Relaxed structures: K4Cu2PSb

In K4Cu2PSb, every K atom was replaced by Na or Cs. Each began in the structure of K4Cu2PSb, and the atoms and the lattice relaxed within its symmetry.

K4Cu2PSb (Amm2), relaxed in HSE06 (VASP):
{"group": "Amm2", "cell": {"a": 6.148, "b": 10.268, "c": 7.611}, "sites": [["Cu", "4c", 0.2811, 0, 0.6776], ["K", "4d", 0, 0.1608, 0.9994], ["K", "4e", 0.5, 0.1743, 0.2991], ["P", "2b", 0.5, 0, 0.911], ["Sb", "2a", 0, 0, 0.4341]]}

Na4Cu2PSb (Amm2), relaxed in HSE06 (VASP):
{"group": "Amm2", "cell": {"a": 5.392, "b": 9.028, "c": 7.369}, "sites": [["Cu", "4c", 0.2571, 0, 0.6833], ["Na", "4d", 0, 0.1671, 0.0085], ["Na", "4e", 0.5, 0.1813, 0.2936], ["P", "2b", 0.5, 0, 0.929], ["Sb", "2a", 0, 0, 0.3976]]}

Cs4Cu2PSb (Amm2), relaxed in r2SCAN (VASP):
{"group": "Amm2", "cell": {"a": 6.638, "b": 11.514, "c": 7.671}, "sites": [["Cs", "4d", 0, 0.16, 0.9819], ["Cs", "4e", 0.5, 0.1694, 0.3092], ["Cu", "4c", 0.2951, 0, 0.6756], ["P", "2b", 0.5, 0, 0.8998], ["Sb", "2a", 0, 0, 0.4643]]}

Cs4Cu2PSb (Amm2), relaxed in HSE06 (VASP):
{"group": "Amm2", "cell": {"a": 6.628, "b": 11.364, "c": 7.679}, "sites": [["Cs", "4d", 0, 0.161, 0.9867], ["Cs", "4e", 0.5, 0.1701, 0.3062], ["Cu", "4c", 0.2894, 0, 0.6765], ["P", "2b", 0.5, 0, 0.9003], ["Sb", "2a", 0, 0, 0.4583]]}
